Relaxed structures: MnGa4

In MnGa4, every Mn atom was replaced by Cr, Fe or Co. Each began in the structure of MnGa4, and the atoms and the lattice relaxed within its symmetry.

FeGa4 (Im-3m), relaxed in LDA (CP2K) (doubtful):
{"group": "Im-3m", "cell": {"a": 5.43}, "sites": [["Fe", "2a", 0, 0, 0], ["Ga", "8c", 0.25, 0.25, 0.25]]}

CoGa4 (Im-3m), relaxed in LDA (CP2K):
{"group": "Im-3m", "cell": {"a": 5.431}, "sites": [["Co", "2a", 0, 0, 0], ["Ga", "8c", 0.25, 0.25, 0.25]]}
